Relaxed structures: Ba2Au2SnAs

Films of Ba2Au2SnAs with (11-20) faces were cut to different thicknesses. Each has the bulk's composition, and bare surfaces. Indices refer to the conventional cell of the ordered crystal (P-6m2). The in-plane lattice was held at the bulk's, and all atoms relaxed.

Ba2Au2SnAs (P-6m2), relaxed in PBEsol:
{"group": "P-6m2", "cell": {"a": 4.6, "c": 9.413}, "sites": [["As", "1e", "2/3", "1/3", 0], ["Au", "1c", "1/3", "2/3", 0], ["Au", "1f", "2/3", "1/3", 0.5], ["Ba", "2g", 0, 0, 0.235], ["Sn", "1d", "1/3", "2/3", 0.5]]}

The (11-20) surface of Ba2Au2SnAs (P-6m2), 4.6 Å film, relaxed in r2SCAN:
12
Lattice="9.6234 0 0 0 8.0383 0 0 0 15.3" pbc="T T F"
Sn 4.812 1.019 5.995
As 0 6.847 6.479
Ba 2.37 4.167 6.557
Ba 7.254 4.167 6.557
Au 0 1.265 6.884
Au 4.812 6.649 7.157
Au 4.812 2.629 8.143
Au 0 5.284 8.416
Ba 2.37 0.148 8.743
Ba 7.254 0.148 8.743
As 0 2.828 8.821
Sn 4.812 5.039 9.305

The (11-20) surface of Ba2Au2SnAs (P-6m2), 4.6 Å film, relaxed in PBEsol:
12
Lattice="9.4135 0 0 0 7.9674 0 0 0 15.3" pbc="T T F"
Sn 4.707 0.986 5.987
As 0 6.823 6.469
Ba 2.324 4.119 6.578
Ba 7.089 4.119 6.578
Au 0 1.297 6.889
Au 4.707 6.557 7.154
Au 4.707 2.573 8.146
Au 0 5.28 8.411
Ba 2.324 0.136 8.722
Ba 7.089 0.136 8.722
As 0 2.84 8.831
Sn 4.707 4.97 9.313

The (11-20) surface of Ba2Au2SnAs (P-6m2), 6.9 Å film, relaxed in r2SCAN:
18
Lattice="9.6234 0 0 0 8.0383 0 0 0 17.5999" pbc="T T F"
Sn 4.812 1.496 6.255
As 0 6.606 6.437
Ba 2.262 4.136 6.532
Ba 7.361 4.136 6.532
Au 4.812 6.879 6.736
Au 0 1.009 7.042
Au 4.812 2.397 8.8
As 0 2.894 8.8
Sn 4.812 5.076 8.8
Au 0 5.588 8.8
Ba 2.463 7.951 8.8
Ba 7.16 7.951 8.8
Au 0 1.009 10.558
Au 4.812 6.879 10.864
Ba 2.262 4.136 11.068
Ba 7.361 4.136 11.068
As 0 6.606 11.163
Sn 4.812 1.496 11.345

The (11-20) surface of Ba2Au2SnAs (P-6m2), 6.9 Å film, relaxed in PBEsol:
18
Lattice="9.4135 0 0 0 7.9674 0 0 0 17.5999" pbc="T T F"
Sn 4.707 1.482 6.251
Ba 2.22 4.098 6.548
Ba 7.194 4.098 6.548
As 0 6.56 6.463
Au 4.707 6.807 6.736
Au 0 1.024 7.05
Au 4.707 2.361 8.8
As 0 2.887 8.8
Sn 4.707 5.025 8.8
Au 0 5.517 8.8
Ba 2.42 7.874 8.8
Ba 6.993 7.874 8.8
Au 0 1.024 10.55
Au 4.707 6.807 10.864
Ba 2.22 4.098 11.052
Ba 7.194 4.098 11.052
As 0 6.56 11.137
Sn 4.707 1.482 11.349

The (11-20) surface of Ba2Au2SnAs (P-6m2), 9.2 Å film, relaxed in r2SCAN:
24
Lattice="9.6234 0 0 0 8.0383 0 0 0 19.8999" pbc="T T F"
Sn 4.812 1.496 6.146
As 0 6.571 6.507
Ba 2.268 4.128 6.557
Ba 7.356 4.128 6.557
Au 4.812 6.948 6.782
Au 0 1.012 6.912
Au 4.812 2.507 8.64
As 0 2.789 8.751
Ba 2.333 7.997 8.788
Ba 7.29 7.997 8.788
Sn 4.812 5.231 8.85
Au 0 5.463 8.868
Sn 4.812 1.212 11.05
Au 0 1.444 11.032
Ba 2.333 3.978 11.112
Ba 7.29 3.978 11.112
As 0 6.809 11.149
Au 4.812 6.526 11.26
Au 0 5.031 12.988
Au 4.812 2.929 13.118
Ba 2.268 0.108 13.343
Ba 7.356 0.108 13.343
As 0 2.552 13.392
Sn 4.812 5.515 13.754

The (11-20) surface of Ba2Au2SnAs (P-6m2), 9.2 Å film, relaxed in PBEsol:
24
Lattice="9.4135 0 0 0 7.9674 0 0 0 19.8999" pbc="T T F"
Sn 4.707 1.485 6.15
As 0 6.524 6.542
Ba 2.222 4.087 6.594
Ba 7.191 4.087 6.594
Au 4.707 6.882 6.79
Au 0 1.027 6.926
Au 4.707 2.479 8.648
As 0 2.768 8.78
Ba 2.293 7.925 8.794
Ba 7.12 7.925 8.794
Sn 4.707 5.185 8.854
Au 0 5.397 8.879
Sn 4.707 1.202 11.046
Au 0 1.414 11.021
Ba 2.293 3.941 11.106
Ba 7.12 3.941 11.106
As 0 6.752 11.12
Au 4.707 6.463 11.251
Au 0 5.011 12.974
Au 4.707 2.898 13.11
Ba 2.222 0.103 13.306
Ba 7.191 0.103 13.306
As 0 2.54 13.358
Sn 4.707 5.469 13.75
